Computed properties of In2Al4As4BiP (P3m1)

This crystal was built from InAl2As2Sb (P3m1; itself made from AlAs by substitution) by replacing Sb by P, then making a 1 + 1 superlattice of P and Bi (0001) planes (on the ordered crystal's own axes).

How was it computed?
The geometry is from r2SCAN (our DFT code, 500 eV cutoff) under symmetry constraints. Values from PBEsol (our DFT code) and the machine-learned potential PET-OMat-S follow a separate relaxation.

Computing times, on virtual CPUs of a shared Intel Xeon (Granite Rapids) server
Method | k-points | One run
r2SCAN (our DFT code) | 9×9×2 | 1.8 min on 2 CPUs
r2SCAN (VASP) | 9×9×2 | not given
PBEsol (our DFT code) | 9×9×2 | 2.9 min on 1 CPU
LAK (VASP) | 9×9×2 | not given
HSEsol (VASP) | 5×5×1 | not given
PET-OMat-S | n/a | under 1 s on 1 CPU
One run is the wall time to compute the 12-atom cell from scratch, at fixed geometry with those k-points, plus any analysis of its bands, orbitals and charges, which differs between methods.

The formation energy's elemental references include orthorhombic P. The density of states is a broadened average over interpolated bands, and can be 20% or more from the value at the Fermi level itself.

Where are the atoms?
The crystal is trigonal (P3m1). Its primitive cell in fractional coordinates:
a, b, c = 4.142, 4.142, 20.607 Å; α, β, γ = 90°, 90°, 120°
Al 0 0 0.9924
Al 0 0 0.514
Al 0.3333 0.6667 0.149
Al 0.3333 0.6667 0.6707
As 0.6667 0.3333 0.4774
As 0.6667 0.3333 0.9561
As 0 0 0.1126
As 0 0 0.6335
In 0.6667 0.3333 0.3501
In 0.6667 0.3333 0.8276
Bi 0.3333 0.6667 0.2815
P 0.3333 0.6667 0.7851

What does the calculation predict?
Method | Formation energy (eV/atom) | Volume per atom (Å³) | Bulk modulus (GPa) | Density of states within 0.4 eV of E_F (states/eV per atom)
r2SCAN | −0.409 | 25.52 | n/a | 0.13
PBEsol | −0.243 | 25.30 | n/a | 0.17
PET-OMat-S | −0.284 | 26.19 | 56 | n/a

It has no band gap in r2SCAN.

What is known of its stability?
At 0 K, PET-OMat-S finds a vibration that is very soft or unstable.